Relaxed structures: C4H12Si

Hydrostatic pressure was applied to C4H12Si. The atoms and the lattice relaxed at each pressure.

C4H12Si (Pnma), relaxed in HSE06+D3 (VASP):
{"group": "Pnma", "cell": {"a": 12.799, "b": 7.996, "c": 6.186}, "sites": [["C", "4c", 0.1527, 0.75, 0.8338], ["C", "4c", 0.205, 0.25, 0.7281], ["C", "8d", 0.0875, 0.5598, 0.2417], ["H", "4c", 0.0727, 0.75, 0.7724], ["H", "4c", 0.1997, 0.25, 0.9044], ["H", "8d", 0.0056, 0.5601, 0.1923], ["H", "8d", 0.0895, 0.5572, 0.4181], ["H", "8d", 0.123, 0.0556, 0.1821], ["H", "8d", 0.1635, 0.1402, 0.6678], ["H", "8d", 0.1924, 0.6397, 0.7697], ["Si", "4c", 0.1557, 0.75, 0.1362]]}

C4H12Si (Pnma), relaxed in rVV10 (our DFT code):
{"group": "Pnma", "cell": {"a": 12.711, "b": 7.857, "c": 6.136}, "sites": [["C", "4c", 0.1558, 0.75, 0.8298], ["C", "4c", 0.2009, 0.25, 0.7333], ["C", "8d", 0.0882, 0.5544, 0.2433], ["H", "4c", 0.0749, 0.75, 0.7664], ["H", "4c", 0.196, 0.25, 0.9123], ["H", "8d", 0.0057, 0.5531, 0.19], ["H", "8d", 0.0886, 0.5516, 0.4223], ["H", "8d", 0.1252, 0.0637, 0.1847], ["H", "8d", 0.1585, 0.1376, 0.6732], ["H", "8d", 0.1961, 0.6371, 0.7649], ["Si", "4c", 0.1578, 0.75, 0.1377]]}

C4H12Si (Pnma), at 2 GPa, relaxed in HSE06+D3 (VASP):
{"group": "Pnma", "cell": {"a": 12.226, "b": 7.46, "c": 5.901}, "sites": [["C", "4c", 0.1566, 0.75, 0.8144], ["C", "4c", 0.1977, 0.25, 0.7271], ["C", "8d", 0.0851, 0.5479, 0.2399], ["H", "4c", 0.0737, 0.75, 0.7464], ["H", "4c", 0.1919, 0.25, 0.9114], ["H", "8d", 0, 0.05, 0.8141], ["H", "8d", 0.0859, 0.5468, 0.4244], ["H", "8d", 0.1214, 0.077, 0.1803], ["H", "8d", 0.1543, 0.133, 0.6634], ["H", "8d", 0.199, 0.6322, 0.7499], ["Si", "4c", 0.1573, 0.75, 0.1303]]}

C4H12Si (Pnma), at 2 GPa, relaxed in rVV10 (our DFT code):
{"group": "Pnma", "cell": {"a": 12.212, "b": 7.402, "c": 5.88}, "sites": [["C", "4c", 0.1576, 0.75, 0.8099], ["C", "4c", 0.1955, 0.25, 0.7293], ["C", "8d", 0.0849, 0.5444, 0.2408], ["H", "4c", 0.0741, 0.75, 0.7412], ["H", "4c", 0.19, 0.25, 0.9156], ["H", "8d", 0.0008, 0.0458, 0.8142], ["H", "8d", 0.0854, 0.5436, 0.4272], ["H", "8d", 0.1216, 0.0827, 0.1817], ["H", "8d", 0.1514, 0.1313, 0.6658], ["H", "8d", 0.2003, 0.6305, 0.7442], ["Si", "4c", 0.1581, 0.75, 0.13]]}

C4H12Si (Pnma), at 2 GPa, relaxed in r2SCAN+D3(BJ) (our DFT code):
{"group": "Pnma", "cell": {"a": 12.149, "b": 7.4, "c": 5.867}, "sites": [["C", "4c", 0.1565, 0.75, 0.8091], ["C", "4c", 0.1973, 0.25, 0.7238], ["C", "8d", 0.0833, 0.5469, 0.239], ["H", "4c", 0.0735, 0.75, 0.7389], ["H", "4c", 0.1906, 0.25, 0.909], ["H", "8d", 0.0022, 0.0484, 0.816], ["H", "8d", 0.0835, 0.5486, 0.4246], ["H", "8d", 0.1195, 0.0804, 0.1831], ["H", "8d", 0.1537, 0.1323, 0.6592], ["H", "8d", 0.1995, 0.6314, 0.7445], ["Si", "4c", 0.1565, 0.75, 0.1271]]}

C4H12Si (Pnma), at 4 GPa, relaxed in HSE06+D3 (VASP):
{"group": "Pnma", "cell": {"a": 11.922, "b": 7.202, "c": 5.753}, "sites": [["C", "4c", 0.1581, 0.75, 0.8023], ["C", "4c", 0.194, 0.25, 0.724], ["C", "8d", 0.0834, 0.5423, 0.2383], ["H", "4c", 0.0735, 0.75, 0.7309], ["H", "4c", 0.188, 0.25, 0.9126], ["H", "8d", 0.0036, 0.0456, 0.8175], ["H", "8d", 0.0839, 0.5436, 0.4272], ["H", "8d", 0.1197, 0.0884, 0.1801], ["H", "8d", 0.1497, 0.1293, 0.6582], ["H", "8d", 0.202, 0.6282, 0.7375], ["Si", "4c", 0.1578, 0.75, 0.1251]]}

C4H12Si (Pnma), at 4 GPa, relaxed in rVV10 (our DFT code):
{"group": "Pnma", "cell": {"a": 11.934, "b": 7.173, "c": 5.753}, "sites": [["C", "4c", 0.1593, 0.75, 0.7973], ["C", "4c", 0.1924, 0.25, 0.7244], ["C", "8d", 0.083, 0.5397, 0.2379], ["H", "4c", 0.0745, 0.75, 0.7247], ["H", "4c", 0.1865, 0.25, 0.9144], ["H", "8d", 0.0046, 0.0431, 0.8172], ["H", "8d", 0.0839, 0.5412, 0.4281], ["H", "8d", 0.1191, 0.0928, 0.1796], ["H", "8d", 0.1476, 0.1281, 0.6587], ["H", "8d", 0.2035, 0.627, 0.732], ["Si", "4c", 0.1584, 0.75, 0.1233]]}

C4H12Si (Pnma), at 4 GPa, relaxed in r2SCAN+D3(BJ) (our DFT code):
{"group": "Pnma", "cell": {"a": 11.849, "b": 7.156, "c": 5.733}, "sites": [["C", "4c", 0.1585, 0.75, 0.7961], ["C", "4c", 0.1934, 0.25, 0.719], ["C", "8d", 0.0818, 0.5418, 0.2364], ["H", "4c", 0.0739, 0.75, 0.7227], ["H", "4c", 0.1862, 0.25, 0.9082], ["H", "8d", 0.0057, 0.0453, 0.819], ["H", "8d", 0.0823, 0.546, 0.4258], ["H", "8d", 0.1174, 0.0912, 0.1814], ["H", "8d", 0.1489, 0.1288, 0.6521], ["H", "8d", 0.203, 0.6276, 0.7315], ["Si", "4c", 0.1573, 0.75, 0.1206]]}

C4H12Si (Pnma), at 6 GPa, relaxed in HSE06+D3 (VASP):
{"group": "Pnma", "cell": {"a": 11.695, "b": 7.028, "c": 5.654}, "sites": [["C", "4c", 0.1593, 0.75, 0.7921], ["C", "4c", 0.1917, 0.25, 0.7203], ["C", "8d", 0.0818, 0.5387, 0.2364], ["H", "4c", 0.0738, 0.75, 0.717], ["H", "4c", 0.1856, 0.25, 0.912], ["H", "8d", 0.0067, 0.0429, 0.8196], ["H", "8d", 0.0827, 0.5427, 0.4282], ["H", "8d", 0.118, 0.0961, 0.1796], ["H", "8d", 0.1466, 0.1269, 0.653], ["H", "8d", 0.2046, 0.6255, 0.7279], ["Si", "4c", 0.1578, 0.75, 0.1197]]}

C4H12Si (Pnma), at 6 GPa, relaxed in rVV10 (our DFT code):
{"group": "Pnma", "cell": {"a": 11.743, "b": 7.02, "c": 5.662}, "sites": [["C", "4c", 0.1607, 0.75, 0.7892], ["C", "4c", 0.1903, 0.25, 0.7217], ["C", "8d", 0.0817, 0.5367, 0.2365], ["H", "4c", 0.0748, 0.75, 0.7144], ["H", "4c", 0.1841, 0.25, 0.9144], ["H", "8d", 0.0071, 0.0416, 0.8194], ["H", "8d", 0.0827, 0.5402, 0.4293], ["H", "8d", 0.1173, 0.0997, 0.1793], ["H", "8d", 0.1449, 0.1259, 0.6544], ["H", "8d", 0.206, 0.6246, 0.724], ["Si", "4c", 0.1586, 0.75, 0.1194]]}

C4H12Si (Pnma), at 6 GPa, relaxed in r2SCAN+D3(BJ) (our DFT code):
{"group": "Pnma", "cell": {"a": 11.638, "b": 7.003, "c": 5.639}, "sites": [["C", "4c", 0.1596, 0.75, 0.7876], ["C", "4c", 0.1903, 0.25, 0.7159], ["C", "8d", 0.0809, 0.5389, 0.2353], ["H", "4c", 0.0736, 0.75, 0.7129], ["H", "4c", 0.1826, 0.25, 0.9078], ["H", "8d", 0.0079, 0.0431, 0.8217], ["H", "8d", 0.081, 0.546, 0.4273], ["H", "8d", 0.1165, 0.0981, 0.1826], ["H", "8d", 0.1453, 0.1267, 0.6471], ["H", "8d", 0.205, 0.6252, 0.7225], ["Si", "4c", 0.1581, 0.75, 0.1165]]}

C4H12Si (Pnma), at 8 GPa, relaxed in HSE06+D3 (VASP):
{"group": "Pnma", "cell": {"a": 11.531, "b": 6.902, "c": 5.571}, "sites": [["C", "4c", 0.1604, 0.75, 0.7851], ["C", "4c", 0.1898, 0.25, 0.7184], ["C", "8d", 0.0808, 0.5362, 0.2355], ["H", "4c", 0.0739, 0.75, 0.709], ["H", "4c", 0.1834, 0.25, 0.9125], ["H", "8d", 0.0087, 0.0411, 0.8219], ["H", "8d", 0.0814, 0.5426, 0.4297], ["H", "8d", 0.1168, 0.1021, 0.1806], ["H", "8d", 0.1442, 0.125, 0.6495], ["H", "8d", 0.2065, 0.6234, 0.7206], ["Si", "4c", 0.1582, 0.75, 0.1166]]}

C4H12Si (Pnma), at 8 GPa, relaxed in rVV10 (our DFT code):
{"group": "Pnma", "cell": {"a": 11.578, "b": 6.905, "c": 5.592}, "sites": [["C", "4c", 0.1616, 0.75, 0.7824], ["C", "4c", 0.1885, 0.25, 0.7192], ["C", "8d", 0.0807, 0.5345, 0.2354], ["H", "4c", 0.0749, 0.75, 0.7055], ["H", "4c", 0.182, 0.25, 0.9139], ["H", "8d", 0.0092, 0.0401, 0.821], ["H", "8d", 0.0816, 0.5402, 0.4301], ["H", "8d", 0.1161, 0.1049, 0.1796], ["H", "8d", 0.1427, 0.1243, 0.6506], ["H", "8d", 0.2078, 0.6228, 0.7174], ["Si", "4c", 0.1588, 0.75, 0.1158]]}

C4H12Si (Pnma), at 8 GPa, relaxed in r2SCAN+D3(BJ) (our DFT code):
{"group": "Pnma", "cell": {"a": 11.475, "b": 6.88, "c": 5.568}, "sites": [["C", "4c", 0.1608, 0.75, 0.7806], ["C", "4c", 0.1886, 0.25, 0.7135], ["C", "8d", 0.0799, 0.5365, 0.234], ["H", "4c", 0.0739, 0.75, 0.7039], ["H", "4c", 0.1806, 0.25, 0.9075], ["H", "8d", 0.0101, 0.0417, 0.8231], ["H", "8d", 0.0802, 0.5457, 0.428], ["H", "8d", 0.1151, 0.1037, 0.1825], ["H", "8d", 0.143, 0.125, 0.6434], ["H", "8d", 0.2071, 0.6232, 0.7157], ["Si", "4c", 0.1583, 0.75, 0.1128]]}
